Relaxed structures from a DFT study of W on Hf's site in HfO2 (P21/c)

They can include metastable forms and reference structures, such as a clean host or a free molecule. Learned potentials proposed many of the starting structures, and made any amorphous part.

A periodic cell (Hf23O48W, charge -2, net moment 2 μB), relaxed in HSE06:
72
Lattice="5.9776 -5.1817 -5.2301 5.9776 5.1817 -5.2301 3.3847 0 10.4407" pbc="T T T"
O 8.406 0.812 -6.973
Hf 10.192 -0.205 -6.72
Hf 7.315 -2.826 -6.282
Hf 7.283 2.411 -6.294
O 9.038 -1.746 -6.036
O 10.831 1.272 -5.286
O 6.157 3.839 -5.24
O 6.261 -1.258 -5.107
O 11.358 -1.237 -5.108
O 8.107 -3.428 -4.436
O 8.01 1.796 -4.371
Hf 4.729 -2.403 -4.117
Hf 9.771 -2.358 -4.143
Hf 9.735 2.878 -4.126
Hf 6.869 0.227 -3.696
Hf 11.988 0.261 -3.7
W 6.868 -4.625 -3.367
O 8.621 -0.807 -3.445
O 5.316 1.395 -2.725
O 10.408 1.368 -2.702
O 5.032 -3.822 -2.615
O 5.784 -1.257 -2.503
O 10.903 -1.311 -2.495
O 5.796 3.91 -2.493
O 2.515 0.875 -1.822
O 7.594 0.851 -1.784
O 12.737 0.873 -1.803
O 7.556 -4.492 -1.456
Hf 4.226 -0.205 -1.524
Hf 9.334 -0.198 -1.528
Hf 14.482 -0.218 -1.529
Hf 6.436 -2.812 -1.145
Hf 6.443 2.414 -1.105
O 8.236 3.366 -0.853
O 3.051 -1.723 -0.812
O 8.189 -1.749 -0.845
O 4.893 1.282 -0.12
O 9.993 1.257 -0.104
O 5.345 -1.219 0.104
O 10.464 -1.241 0.12
O 12.296 1.73 0.811
O 7.171 1.759 0.815
O 7.156 -3.385 0.872
Hf 8.892 -2.374 1.082
Hf 8.908 2.812 1.073
Hf 6.009 0.233 1.519
Hf 11.126 0.228 1.547
O 12.815 -0.873 1.818
O 7.747 -0.82 1.776
O 2.659 -0.73 1.805
O 7.743 4.334 1.78
O 9.567 -3.849 2.491
O 4.443 1.358 2.516
O 9.534 1.358 2.497
O 4.972 -1.332 2.722
O 10.022 -1.346 2.728
O 10.066 3.858 2.674
O 6.752 0.877 3.419
Hf 3.372 -0.225 3.699
Hf 8.478 -0.215 3.7
Hf 5.577 2.391 4.149
Hf 5.598 -2.808 4.151
O 7.321 -1.724 4.413
O 7.237 3.513 4.412
O 9.123 -3.928 5.112
O 9.113 1.224 5.115
O 4.021 1.266 5.124
O 4.512 -1.242 5.322
O 6.345 1.74 6.016
Hf 8.077 2.883 6.296
Hf 5.183 0.229 6.738
O 6.889 -0.861 7.015

A periodic cell (Hf23O48W, charge -2), relaxed in HSE06:
72
Lattice="5.9776 -5.1817 -5.2301 5.9776 5.1817 -5.2301 3.3847 0 10.4407" pbc="T T T"
O 8.443 0.82 -6.999
Hf 10.234 -0.215 -6.772
Hf 7.347 -2.855 -6.281
Hf 7.306 2.39 -6.332
O 9.029 -1.722 -6.027
O 10.855 1.256 -5.298
O 6.324 3.883 -5.216
O 11.352 -1.253 -5.114
O 6.242 -1.25 -5.114
O 8.056 -3.435 -4.439
O 8.041 1.737 -4.421
Hf 9.717 -2.386 -4.162
Hf 4.728 -2.436 -4.129
Hf 9.731 2.851 -4.144
W 6.703 -4.926 -3.668
Hf 6.872 0.227 -3.717
Hf 11.976 0.226 -3.7
O 8.612 -0.832 -3.421
O 5.323 1.342 -2.745
O 10.42 1.362 -2.722
O 5.097 -3.809 -2.608
O 5.831 -1.313 -2.501
O 10.91 -1.316 -2.489
O 5.826 3.806 -2.495
O 7.553 -4.3 -1.849
O 2.542 0.862 -1.846
O 7.628 0.883 -1.814
O 12.753 0.902 -1.839
Hf 4.243 -0.221 -1.553
Hf 9.337 -0.206 -1.53
Hf 14.493 -0.204 -1.543
Hf 6.421 -2.809 -1.102
Hf 6.434 2.376 -1.097
O 3.09 -1.75 -0.839
O 8.163 -1.714 -0.812
O 8.156 3.482 -0.812
O 4.89 1.254 -0.129
O 9.985 1.271 -0.128
O 5.368 -1.245 0.112
O 10.466 -1.246 0.117
O 7.208 -3.478 0.779
O 7.204 1.718 0.792
O 12.296 1.711 0.79
Hf 8.912 -2.378 1.077
Hf 8.919 2.83 1.063
Hf 6.014 0.231 1.516
Hf 11.135 0.212 1.546
O 7.716 -0.884 1.804
O 2.567 -0.835 1.772
O 7.725 4.305 1.811
O 12.778 -0.911 1.854
O 9.592 -3.868 2.456
O 4.453 1.35 2.485
O 9.545 1.344 2.479
O 10.013 -1.354 2.729
O 4.905 -1.312 2.714
O 10.069 3.851 2.661
O 6.77 0.898 3.393
Hf 3.31 -0.189 3.63
Hf 8.482 -0.226 3.703
Hf 5.587 -2.797 4.14
Hf 5.602 2.391 4.143
O 7.285 -1.694 4.421
O 7.289 3.531 4.428
O 9.054 -3.87 5.041
O 4.017 1.272 5.074
O 9.127 1.255 5.09
O 4.498 -1.237 5.306
O 6.359 1.749 6
Hf 8.132 2.937 6.284
Hf 5.205 0.229 6.702
O 6.905 -0.874 7.001

A periodic cell (Hf23O48W, charge +2), relaxed in DD-RSH-CAM:
72
Lattice="5.9776 -5.1817 -5.2301 5.9776 5.1817 -5.2301 3.3847 0 10.4407" pbc="T T T"
O 8.518 0.897 -7.064
Hf 10.178 -0.253 -6.739
Hf 7.279 -2.782 -6.352
Hf 7.34 2.357 -6.33
O 8.995 -1.744 -5.973
O 10.844 1.28 -5.39
O 6.207 -1.259 -5.118
O 11.311 -1.261 -5.115
O 6.282 4.06 -4.966
O 7.982 -3.598 -4.36
O 8.059 1.71 -4.438
Hf 9.762 2.78 -4.177
Hf 9.81 -2.37 -4.116
Hf 6.879 0.21 -3.7
Hf 12.003 0.215 -3.724
O 8.568 -0.924 -3.407
O 5.418 -3.926 -2.843
O 10.435 1.322 -2.766
O 5.321 1.35 -2.717
O 5.748 -1.355 -2.505
O 10.908 -1.341 -2.514
O 5.837 3.919 -2.506
O 7.552 -4.357 -1.924
O 12.741 0.899 -1.853
O 2.498 0.898 -1.803
O 7.625 0.869 -1.832
Hf 14.428 -0.195 -1.557
Hf 4.206 -0.197 -1.523
Hf 9.337 -0.214 -1.543
Hf 6.444 -2.771 -1.089
Hf 6.466 2.378 -1.091
O 3.039 -1.701 -0.781
O 8.159 -1.732 -0.816
O 8.16 3.479 -0.81
O 4.869 1.263 -0.106
O 10 1.261 -0.141
O 5.356 -1.265 0.11
O 10.462 -1.258 0.099
O 7.204 -3.496 0.736
O 7.187 1.713 0.775
O 12.315 1.697 0.757
Hf 8.892 -2.372 1.07
Hf 8.901 2.798 1.082
W 0.903 0.246 1.511
Hf 6.008 0.219 1.515
Hf 11.129 0.21 1.499
O 7.703 -0.89 1.816
O 2.429 -0.814 1.769
O 7.725 4.301 1.818
O 12.825 -0.91 1.851
O 9.549 -3.834 2.496
O 4.42 1.325 2.498
O 9.58 1.323 2.474
O 4.802 -1.326 2.7
O 10.029 -1.329 2.714
O 10.018 3.85 2.764
O 6.747 0.883 3.39
Hf 3.354 -0.196 3.726
Hf 8.462 -0.193 3.68
Hf 5.563 -2.801 4.124
Hf 5.596 2.384 4.146
O 7.283 -1.707 4.42
O 7.348 3.469 4.452
O 9.189 -3.954 5.15
O 4.017 1.255 5.101
O 9.146 1.295 5.095
O 4.48 -1.253 5.345
O 6.326 1.722 6.022
Hf 8.006 -2.348 6.277
Hf 8.033 2.801 6.329
Hf 5.142 0.218 6.758
O 6.843 -0.871 7.042

A periodic cell (Hf23O48W, charge +1, net moment 1 μB), relaxed in DD-RSH-CAM:
72
Lattice="5.9776 -5.1817 -5.2301 5.9776 5.1817 -5.2301 3.3847 0 10.4407" pbc="T T T"
O 8.502 0.895 -7.062
Hf 10.181 -0.228 -6.752
Hf 7.293 -2.795 -6.332
Hf 7.321 2.379 -6.317
O 9.004 -1.731 -5.995
O 10.85 1.272 -5.371
O 6.205 -1.26 -5.113
O 11.311 -1.26 -5.114
O 6.29 3.983 -5.034
O 7.985 -3.539 -4.4
O 8.063 1.689 -4.448
Hf 9.744 2.795 -4.162
Hf 9.777 -2.378 -4.129
Hf 6.876 0.211 -3.704
Hf 11.999 0.214 -3.713
O 8.569 -0.913 -3.404
O 5.379 -3.894 -2.783
O 10.432 1.326 -2.754
O 5.322 1.352 -2.728
O 5.758 -1.343 -2.501
O 10.897 -1.342 -2.512
O 5.814 3.9 -2.509
O 7.576 -4.329 -1.907
O 2.503 0.891 -1.814
O 7.623 0.877 -1.831
O 12.746 0.89 -1.842
Hf 4.208 -0.201 -1.529
Hf 9.332 -0.214 -1.539
Hf 14.447 -0.207 -1.542
Hf 6.435 -2.78 -1.088
Hf 6.456 2.381 -1.093
O 3.047 -1.708 -0.791
O 8.155 -1.725 -0.809
O 8.152 3.483 -0.803
O 4.871 1.262 -0.116
O 9.996 1.261 -0.136
O 5.349 -1.26 0.113
O 10.459 -1.258 0.104
O 7.202 -3.492 0.749
O 7.186 1.715 0.779
O 12.307 1.705 0.766
Hf 8.893 -2.373 1.072
Hf 8.9 2.806 1.079
Hf 6.01 0.218 1.514
Hf 11.126 0.213 1.51
W 0.912 0.26 1.542
O 2.47 -0.876 1.79
O 7.707 -0.888 1.815
O 12.826 -0.895 1.832
O 7.722 4.3 1.82
O 9.557 -3.838 2.495
O 4.429 1.324 2.49
O 9.567 1.33 2.48
O 4.841 -1.329 2.709
O 10.025 -1.329 2.72
O 10.024 3.853 2.737
O 6.748 0.88 3.393
Hf 3.351 -0.208 3.7
Hf 8.462 -0.201 3.687
Hf 5.572 -2.806 4.127
Hf 5.593 2.383 4.144
O 7.289 -1.716 4.42
O 7.328 3.474 4.441
O 4.015 1.255 5.095
O 9.138 1.279 5.094
O 9.17 -3.957 5.151
O 4.482 -1.253 5.336
O 6.329 1.723 6.014
Hf 8.018 -2.367 6.289
Hf 8.05 2.824 6.313
Hf 5.151 0.219 6.746
O 6.852 -0.874 7.034

A periodic cell (Hf23O48W, net moment 2 μB), relaxed in DD-RSH-CAM:
72
Lattice="5.9776 -5.1817 -5.2301 5.9776 5.1817 -5.2301 3.3847 0 10.4407" pbc="T T T"
O 8.479 0.876 -7.044
Hf 10.194 -0.205 -6.759
Hf 7.314 -2.821 -6.294
Hf 7.307 2.388 -6.312
O 9.015 -1.722 -6.022
O 10.853 1.266 -5.347
O 6.207 -1.262 -5.105
O 11.317 -1.257 -5.123
O 6.237 3.934 -5.108
O 8.044 -3.482 -4.432
O 8.048 1.712 -4.438
Hf 9.741 2.812 -4.15
Hf 9.74 -2.39 -4.145
Hf 6.874 0.218 -3.704
Hf 11.987 0.21 -3.709
O 8.584 -0.872 -3.413
O 5.298 -3.859 -2.728
O 5.316 1.347 -2.733
O 10.43 1.337 -2.742
O 5.775 -1.333 -2.497
O 10.891 -1.334 -2.502
O 5.799 3.872 -2.516
O 7.604 -4.288 -1.896
O 2.512 0.88 -1.828
O 7.619 0.881 -1.826
O 12.743 0.886 -1.836
Hf 4.212 -0.208 -1.531
Hf 9.327 -0.212 -1.536
Hf 14.453 -0.212 -1.537
Hf 6.436 -2.8 -1.093
Hf 6.448 2.387 -1.097
O 3.054 -1.722 -0.805
O 8.152 -1.715 -0.802
O 8.15 3.487 -0.803
O 4.888 1.258 -0.125
O 9.993 1.26 -0.132
O 5.349 -1.259 0.114
O 10.456 -1.259 0.112
O 7.2 -3.491 0.761
O 7.192 1.714 0.777
O 12.295 1.711 0.779
Hf 8.896 -2.381 1.078
Hf 8.901 2.811 1.073
Hf 6.016 0.218 1.515
Hf 11.124 0.21 1.521
W 0.873 0.214 1.564
O 2.556 -0.862 1.792
O 7.712 -0.89 1.813
O 12.828 -0.888 1.818
O 7.717 4.295 1.822
O 9.561 -3.851 2.496
O 4.45 1.331 2.488
O 9.561 1.334 2.481
O 4.879 -1.326 2.718
O 10.024 -1.337 2.726
O 10.029 3.849 2.713
O 6.756 0.88 3.393
Hf 3.344 -0.203 3.677
Hf 8.467 -0.217 3.691
Hf 5.578 -2.805 4.133
Hf 5.586 2.38 4.136
O 7.293 -1.721 4.422
O 7.296 3.478 4.429
O 4.013 1.257 5.095
O 9.131 1.259 5.091
O 9.144 -3.957 5.156
O 4.483 -1.252 5.328
O 6.328 1.718 6.006
Hf 8.035 -2.386 6.303
Hf 8.049 2.825 6.298
Hf 5.155 0.216 6.74
O 6.86 -0.878 7.029

A periodic cell (Hf23O48W, charge -1, net moment 1 μB), relaxed in DD-RSH-CAM:
72
Lattice="5.9776 -5.1817 -5.2301 5.9776 5.1817 -5.2301 3.3847 0 10.4407" pbc="T T T"
O 8.449 0.847 -7.02
Hf 10.213 -0.206 -6.764
Hf 7.336 -2.831 -6.29
Hf 7.305 2.389 -6.307
O 9.025 -1.725 -6.032
O 10.856 1.255 -5.313
O 6.227 -1.265 -5.104
O 11.333 -1.256 -5.117
O 6.224 3.917 -5.141
O 8.083 -3.463 -4.458
O 8.041 1.727 -4.424
Hf 9.733 -2.393 -4.161
Hf 9.739 2.831 -4.136
Hf 6.881 0.214 -3.706
Hf 11.982 0.214 -3.701
W 6.813 -4.932 -3.644
O 8.602 -0.856 -3.415
O 5.321 1.337 -2.741
O 10.431 1.345 -2.722
O 5.164 -3.833 -2.642
O 5.799 -1.323 -2.496
O 10.896 -1.326 -2.49
O 5.788 3.834 -2.5
O 7.574 -4.312 -1.854
O 2.524 0.866 -1.841
O 7.623 0.879 -1.822
O 12.75 0.889 -1.835
Hf 4.224 -0.22 -1.536
Hf 9.329 -0.214 -1.531
Hf 14.463 -0.217 -1.533
Hf 6.425 -2.811 -1.098
Hf 6.443 2.384 -1.099
O 3.062 -1.734 -0.809
O 8.157 -1.723 -0.807
O 8.155 3.478 -0.801
O 4.903 1.251 -0.132
O 9.997 1.257 -0.124
O 5.356 -1.259 0.114
O 10.456 -1.261 0.118
O 7.201 -3.49 0.771
O 7.199 1.709 0.783
O 12.304 1.702 0.785
Hf 8.899 -2.389 1.077
Hf 8.902 2.811 1.072
Hf 6.018 0.217 1.516
Hf 11.127 0.211 1.535
O 7.717 -0.892 1.812
O 12.817 -0.892 1.821
O 2.605 -0.844 1.793
O 7.719 4.292 1.822
O 9.577 -3.863 2.48
O 4.46 1.339 2.488
O 9.553 1.337 2.482
O 4.911 -1.325 2.729
O 10.019 -1.346 2.728
O 10.04 3.846 2.703
O 6.765 0.881 3.393
Hf 3.339 -0.208 3.656
Hf 8.473 -0.225 3.696
Hf 5.59 -2.806 4.146
Hf 5.588 2.377 4.137
O 7.299 -1.717 4.43
O 7.281 3.488 4.431
O 9.124 -3.938 5.112
O 4.018 1.255 5.088
O 9.13 1.252 5.094
O 4.487 -1.258 5.328
O 6.338 1.716 6.002
Hf 8.085 -2.42 6.315
Hf 8.065 2.847 6.3
Hf 5.175 0.208 6.729
O 6.879 -0.891 7.025

A periodic cell (Hf23O48W, charge -2, net moment 2 μB), relaxed in DD-RSH-CAM:
72
Lattice="5.9776 -5.1817 -5.2301 5.9776 5.1817 -5.2301 3.3847 0 10.4407" pbc="T T T"
O 8.413 0.823 -6.988
Hf 10.189 -0.199 -6.725
Hf 7.32 -2.823 -6.278
Hf 7.286 2.413 -6.294
O 9.033 -1.731 -6.024
O 10.843 1.271 -5.29
O 6.141 3.827 -5.248
O 6.249 -1.259 -5.102
O 11.347 -1.238 -5.105
O 8.113 -3.432 -4.445
O 8.019 1.784 -4.385
Hf 4.721 -2.404 -4.116
Hf 9.766 -2.359 -4.144
Hf 9.735 2.873 -4.128
Hf 6.872 0.225 -3.694
Hf 11.992 0.26 -3.7
W 6.878 -4.641 -3.377
O 8.615 -0.815 -3.432
O 5.326 1.393 -2.728
O 10.419 1.366 -2.704
O 5.049 -3.825 -2.619
O 5.774 -1.255 -2.5
O 10.893 -1.309 -2.491
O 5.781 3.906 -2.486
O 2.52 0.886 -1.833
O 7.6 0.862 -1.796
O 12.741 0.882 -1.814
O 7.564 -4.48 -1.473
Hf 4.221 -0.202 -1.523
Hf 9.331 -0.195 -1.529
Hf 14.476 -0.215 -1.529
Hf 6.442 -2.806 -1.141
Hf 6.446 2.416 -1.104
O 3.046 -1.715 -0.802
O 8.184 -1.736 -0.831
O 8.229 3.376 -0.838
O 4.902 1.285 -0.122
O 10.002 1.26 -0.108
O 5.335 -1.217 0.108
O 10.454 -1.243 0.123
O 7.177 1.749 0.805
O 12.301 1.721 0.801
O 7.163 -3.395 0.861
Hf 8.888 -2.375 1.083
Hf 8.904 2.809 1.073
Hf 6.013 0.231 1.521
Hf 11.129 0.224 1.546
O 12.81 -0.881 1.827
O 7.74 -0.83 1.79
O 2.667 -0.744 1.819
O 7.737 4.324 1.792
O 9.576 -3.85 2.489
O 4.453 1.357 2.512
O 9.543 1.355 2.493
O 4.966 -1.332 2.726
O 10.013 -1.343 2.733
O 10.055 3.859 2.677
O 6.757 0.886 3.408
Hf 3.371 -0.224 3.699
Hf 8.473 -0.213 3.7
Hf 5.579 2.393 4.15
Hf 5.601 -2.805 4.152
O 7.314 -1.713 4.426
O 7.227 3.522 4.423
O 9.126 -3.921 5.104
O 9.125 1.222 5.111
O 4.03 1.268 5.122
O 4.503 -1.244 5.328
O 6.349 1.729 6.004
Hf 8.071 2.879 6.295
Hf 5.184 0.227 6.74
O 6.88 -0.869 7.029

A periodic cell (Hf23O48W, charge -2), relaxed in DD-RSH-CAM:
72
Lattice="5.9776 -5.1817 -5.2301 5.9776 5.1817 -5.2301 3.3847 0 10.4407" pbc="T T T"
O 8.449 0.831 -7.018
Hf 10.229 -0.206 -6.77
Hf 7.35 -2.847 -6.286
Hf 7.309 2.389 -6.331
O 9.024 -1.708 -6.018
O 10.871 1.256 -5.3
O 6.285 3.867 -5.22
O 6.233 -1.253 -5.109
O 11.345 -1.254 -5.112
O 8.074 -3.437 -4.462
O 8.052 1.725 -4.435
Hf 9.723 -2.382 -4.165
Hf 4.726 -2.442 -4.132
Hf 9.735 2.845 -4.142
W 6.715 -4.929 -3.667
Hf 6.876 0.225 -3.718
Hf 11.98 0.224 -3.701
O 8.604 -0.847 -3.406
O 5.334 1.335 -2.748
O 10.431 1.358 -2.722
O 5.102 -3.801 -2.602
O 5.824 -1.313 -2.498
O 10.902 -1.31 -2.482
O 5.79 3.803 -2.486
O 7.571 -4.279 -1.85
O 2.548 0.873 -1.858
O 12.757 0.912 -1.852
O 7.636 0.896 -1.829
Hf 4.239 -0.222 -1.555
Hf 9.334 -0.204 -1.53
Hf 14.486 -0.201 -1.547
Hf 6.426 -2.807 -1.098
Hf 6.438 2.378 -1.097
O 3.08 -1.74 -0.825
O 8.155 -1.7 -0.795
O 8.15 3.491 -0.801
O 4.9 1.256 -0.136
O 9.995 1.272 -0.132
O 5.356 -1.244 0.116
O 10.457 -1.248 0.121
O 7.214 -3.484 0.772
O 7.21 1.709 0.779
O 12.306 1.697 0.776
Hf 8.908 -2.379 1.079
Hf 8.915 2.828 1.062
Hf 6.018 0.229 1.515
Hf 11.134 0.212 1.544
O 2.575 -0.855 1.793
O 7.711 -0.89 1.817
O 7.718 4.294 1.823
O 12.774 -0.919 1.859
O 9.601 -3.871 2.451
O 4.463 1.348 2.478
O 9.554 1.344 2.473
O 4.906 -1.311 2.717
O 10.005 -1.349 2.729
O 10.057 3.851 2.666
O 6.778 0.908 3.381
Hf 3.308 -0.187 3.629
Hf 8.479 -0.224 3.704
Hf 5.591 -2.791 4.141
Hf 5.604 2.391 4.142
O 7.279 -1.684 4.432
O 7.274 3.547 4.445
O 9.061 -3.866 5.03
O 4.029 1.276 5.072
O 9.139 1.254 5.084
O 4.49 -1.243 5.312
O 6.364 1.732 5.984
Hf 8.118 2.923 6.289
Hf 5.205 0.223 6.703
O 6.895 -0.889 7.017
